Computed properties of Tl2ClI (P4/mmm)

Tl2ClI was built from Tl2ClBr (P4/mmm; itself made from TlBr by substitution) by replacing Br by I.

The geometry is from r2SCAN (our DFT code, 500 eV cutoff) under symmetry constraints. Single-point runs followed with the hybrid HSE06@PBE (GPAW). Values from the machine-learned potential MACE-MPA-0 and PBE (GPAW) follow a separate relaxation.

Computing times, on virtual CPUs of a shared Intel Xeon (Granite Rapids) server
Method | k-points | One run
r2SCAN (our DFT code) | 6×6×4 | not given
r2SCAN (GPAW) | 6×6×4 | 2.5 min on 2 CPUs
PBE (GPAW) | 6×6×4 | 63 s on 2 CPUs
rSCAN (GPAW) | 6×6×4 | 2.7 min on 2 CPUs
HSE06@PBE (GPAW) | 3×3×2 | 32 s on 1 CPU
MACE-MPA-0 | n/a | under 1 s on 1 CPU
One run is the wall time to compute the 4-atom cell from scratch, at fixed geometry with those k-points, plus any analysis of its bands, orbitals and charges, which differs between methods.

Spin-orbit coupling is left out of the properties listed below, though the crystal holds I and Tl. The formation energy's elemental references include the I2 molecule.

The crystal is tetragonal (P4/mmm). Its primitive cell in extended XYZ format, in Å:
4
Lattice="4.8065 0 0 0 4.8065 0 0 0 6.8185" pbc="T T T"
Cl 2.403 2.403 0
I 0 0 3.409
Tl 0 0 0
Tl 2.403 2.403 3.409

Property | Method and value
Band gap (eV) | r2SCAN gives 2.11, HSE06@PBE gives 2.28, PBE gives 1.93
Formation energy (eV/atom) | r2SCAN gives −0.973, MACE-MPA-0 gives −0.931, PBE gives −0.868
Volume per atom (Å³) | r2SCAN gives 39.38, MACE-MPA-0 gives 41.08, PBE gives 40.72
Bulk modulus (GPa) | r2SCAN gives 18, MACE-MPA-0 gives 15
Harmonic-mean electron mass (m_e) | r2SCAN gives 0.393, PBE gives 0.405
Harmonic-mean hole mass (m_e) | r2SCAN gives 0.35, PBE gives 0.36
Long-wavelength refractive index | r2SCAN gives 2.17
Shear modulus (GPa) | r2SCAN gives 6, MACE-MPA-0 gives 6
Highest TO phonon at Γ (cm⁻¹) | r2SCAN gives 70, MACE-MPA-0 gives 63

In r2SCAN the gap is direct; the valence edge is mainly I p and Tl s; the conduction edge is mainly Tl p.

At 0 K, r2SCAN finds it unstable, with imaginary vibration at the zone centre (down to 32i cm⁻¹).